Relaxed structures: GeC

A uniaxial stress strained GeC along [0001]. Positive strain is tensile. The atoms and the rest of the lattice relaxed, so that the only stress is the imposed one.

GeC (R-3m), relaxed in RPBE (VASP):
{"group": "R-3m", "cell": {"a": 3.274, "c": 16.625}, "sites": [["C", "6c", 0, 0, 0.0475], ["Ge", "6c", 0, 0, 0.4248]]}

GeC (R-3m), -1.2% uniaxial strain along [0001], relaxed in PBEsol (Quantum ESPRESSO):
{"group": "R-3m", "cell": {"a": 3.223, "c": 16.17}, "sites": [["C", "6c", 0, 0, 0.048], ["Ge", "6c", 0, 0, 0.4253]]}

GeC (R-3m), -1.2% uniaxial strain along [0001], relaxed in RPBE (VASP):
{"group": "R-3m", "cell": {"a": 3.276, "c": 16.427}, "sites": [["C", "6c", 0, 0, 0.0479], ["Ge", "6c", 0, 0, 0.425]]}

GeC (R-3m), +1.2% uniaxial strain along [0001], relaxed in PBEsol (Quantum ESPRESSO):
{"group": "R-3m", "cell": {"a": 3.217, "c": 16.563}, "sites": [["C", "6c", 0, 0, 0.0473], ["Ge", "6c", 0, 0, 0.425]]}

GeC (R-3m), +1.2% uniaxial strain along [0001], relaxed in RPBE (VASP):
{"group": "R-3m", "cell": {"a": 3.271, "c": 16.826}, "sites": [["C", "6c", 0, 0, 0.0471], ["Ge", "6c", 0, 0, 0.4246]]}

GeC (R-3m), +2.4% uniaxial strain along [0001], relaxed in PBEsol (Quantum ESPRESSO):
{"group": "R-3m", "cell": {"a": 3.214, "c": 16.759}, "sites": [["C", "6c", 0, 0, 0.0469], ["Ge", "6c", 0, 0, 0.4248]]}

GeC (R-3m), +2.4% uniaxial strain along [0001], relaxed in RPBE (VASP):
{"group": "R-3m", "cell": {"a": 3.27, "c": 17.026}, "sites": [["C", "6c", 0, 0, 0.0467], ["Ge", "6c", 0, 0, 0.4243]]}

GeC (R-3m), +2.4% uniaxial strain along [0001], other dimensions held, relaxed in PBEsol (Quantum ESPRESSO):
{"group": "R-3m", "cell": {"a": 3.22, "c": 16.759}, "sites": [["C", "6c", 0, 0, 0.0469], ["Ge", "6c", 0, 0, 0.4247]]}

GeC (R-3m), +2.4% uniaxial strain along [0001], other dimensions held, relaxed in RPBE (VASP):
{"group": "R-3m", "cell": {"a": 3.274, "c": 17.026}, "sites": [["C", "6c", 0, 0, 0.0468], ["Ge", "6c", 0, 0, 0.4243]]}
